Crystal record: BaCaGeS4 (P21/m)

The starting structure is a calculated one, made by putting other elements into a structure from the Materials Project or the Crystallography Open Database and relaxing it with the learned potential PET-OMat.

Method
The geometry is from r2SCAN (VASP, 520 eV cutoff) under symmetry constraints. Single-point runs followed with G0W0@r2SCAN (VASP). Values from PBEsol (GPAW) follow a separate relaxation.

Computing times, on virtual CPUs of a shared Intel Xeon server
Method | k-points | One run
r2SCAN (VASP) | 4×4×3 | not given
r2SCAN (GPAW) | 4×4×3 | 15 min on 6 CPUs
PBEsol (GPAW) | 4×4×3 | 5.3 min on 2 CPUs
LAK (VASP) | 4×4×3 | not given
HSE06 (VASP) | 2×2×2 | not given
N12-SX (VASP) | 2×2×2 | not given
G0W0@r2SCAN (VASP) | 2×2×2 | not given
evGW0@PBEsol (VASP) | 2×2×2 | not given
One run is the wall time to compute the 14-atom cell from scratch, at fixed geometry with those k-points, plus any analysis of its bands, orbitals and charges, which differs between methods.

The G0W0@r2SCAN gap is rough, as its basis and k-mesh aren't fully converged. The formation energy's elemental references include the S8 molecule.

Properties
Band gap (eV): r2SCAN gives 2.86, G0W0@r2SCAN gives 4.20, PBEsol gives 2.22
Formation energy (eV/atom): r2SCAN gives −1.654, PBEsol gives −1.460
Volume per atom (Å³): r2SCAN gives 25.68, PBEsol gives 24.76
Harmonic-mean electron mass (m_e): r2SCAN gives 0.854, PBEsol gives 0.703
Harmonic-mean hole mass (m_e): r2SCAN gives 0.79, PBEsol gives 0.63

In r2SCAN the gap is indirect; the valence edge is mainly S p. The self-consistent evGW0@PBEsol in the program VASP gives a band gap of 4.09 eV.

Stability
At 0 K, the machine-learned potential PET-OMat-S finds it unstable against strain.

Structure
data_BaCaGeS4
_symmetry_space_group_name_H-M 'P21/m'
_symmetry_Int_Tables_number 11
_cell_length_a 6.653
_cell_length_b 6.756
_cell_length_c 8.394
_cell_angle_alpha 90
_cell_angle_beta 107.69
_cell_angle_gamma 90
loop_
_atom_site_label
_atom_site_fract_x
_atom_site_fract_y
_atom_site_fract_z
S1 0.0866 0.75 0.3582
S2 0.924 0.25 0.0778
S3 0.4967 0.003 0.2318
Ca1 0.2711 0.25 0.9457
Ge1 0.276 0.75 0.1819
Ba1 0.2373 0.25 0.4339